Relaxed structures: LaIn3

The amount of Sb in LaIn3 was varied, by putting it in place of one In atom in cells of 32, 16 and 8 atoms. In each cell the atoms and the lattice relaxed.

Sb substituting for In in LaIn3 (Pm-3m), 4.17% Sb, relaxed in PBE (VASP):
{"group": "P4/mmm", "cell": {"a": 9.562, "c": 9.665}, "sites": [["In", "1a", 0, 0, 0], ["In", "1b", 0, 0, 0.5], ["In", "1d", 0.5, 0.5, 0.5], ["In", "2e", 0, 0.5, 0.5], ["In", "2f", 0, 0.5, 0], ["In", "8s", 0, 0.2478, 0.2484], ["In", "8t", 0.2463, 0.5, 0.2556], ["La", "4j", 0.2553, 0.2553, 0], ["La", "4k", 0.2494, 0.2494, 0.5], ["Sb", "1c", 0.5, 0.5, 0]]}

Sb substituting for In in LaIn3 (Pm-3m), 8.33% Sb, relaxed in PBE (VASP):
{"group": "I4/mmm", "cell": {"a": 9.536, "c": 9.73}, "sites": [["In", "2b", 0, 0, 0.5], ["In", "4c", 0, 0.5, 0], ["In", "16n", 0, 0.2515, 0.2574], ["La", "8h", 0.2432, 0.2432, 0], ["Sb", "2a", 0, 0, 0]]}

Sb substituting for In in LaIn3 (Pm-3m), 16.7% Sb, relaxed in PBE (VASP):
{"group": "I4/mmm", "cell": {"a": 6.724, "c": 9.817}, "sites": [["In", "2a", 0, 0, 0], ["In", "8f", 0.25, 0.25, 0.25], ["La", "4c", 0, 0.5, 0], ["Sb", "2b", 0, 0, 0.5]]}
